Be2Zn2TeSe3 (Pm)

Be2Zn2TeSe3 was built from BeZnTe2 (Pmc21) by replacing 75% of the Te by Se in an ordered pattern.

r2SCAN: meta-GGA DFT (our DFT code), gave the structure
G0W0@PBE: many-body GW (VASP), at the r2SCAN geometry
PBEsol: plane-wave DFT (our DFT code), relaxed for itself

Computing times, on virtual CPUs of a shared AMD EPYC server
Method | k-points | One run
r2SCAN (our DFT code) | 6×4×4 | 47 s on 1 CPU
PBEsol (our DFT code) | 6×4×4 | 44 s on 1 CPU
r2SCAN+D3(BJ)-ATM (our DFT code) | 6×4×4 | 47 s on 1 CPU
MN12-L (VASP) | 6×4×4 | not given
M06 (VASP) | 3×2×2 | not given
HSE06 (VASP) | 3×2×2 | not given
G0W0@PBE (VASP) | 4×2×2 | not given
evGW@r2SCAN (VASP) | 4×2×2 | not given
One run is the wall time to compute the 8-atom cell from scratch, at fixed geometry with those k-points, plus any analysis of its bands, orbitals and charges, which differs between methods.

The G0W0@PBE gap is rough, as its basis and k-mesh aren't fully converged. Spin-orbit coupling is left out of the properties listed below, though the crystal holds Te.

The crystal is monoclinic (Pm). Its primitive cell in extended XYZ format, in Å:
8
Lattice="3.8836 0 0 0 6.7845 0.0246 0 0.0233 6.4465" pbc="T T T"
Be 1.942 2.212 3.195
Be 1.942 4.485 0.175
Zn 0 1.185 6.422
Zn 0 5.746 3.182
Se 0 1.253 3.941
Se 0 5.577 0.757
Se 1.942 2.351 0.937
Te 1.942 4.413 4.188

Be has 3 Se at 2.26 to 2.30 and 1 Te at 2.41 to 2.44 Å.

Band gap (eV): r2SCAN gives 1.94, G0W0@PBE gives 2.53, PBEsol gives 1.39
Formation energy (eV/atom): r2SCAN gives −0.742, PBEsol gives −0.596
Volume per atom (Å³): r2SCAN gives 21.23, PBEsol gives 20.78
Mean static permittivity: r2SCAN gives 8.9, PBEsol gives 9.4
Bulk modulus (GPa): PBEsol gives 66
Harmonic-mean electron mass (m_e): r2SCAN gives 0.209, PBEsol gives 0.182

In r2SCAN the gap is direct; the valence edge is mainly Te p; the conduction edge is mainly Zn s and Se s. evGW@r2SCAN tends to overestimate gaps. The self-consistent evGW@r2SCAN in the program VASP gives a band gap of 3.09 eV.

At 0 K, r2SCAN finds no imaginary vibration at the zone centre. Its r2SCAN energy of mixing from BeZnTe2 and BeZnSe2 in the Pmc21 structure is +35 meV/atom.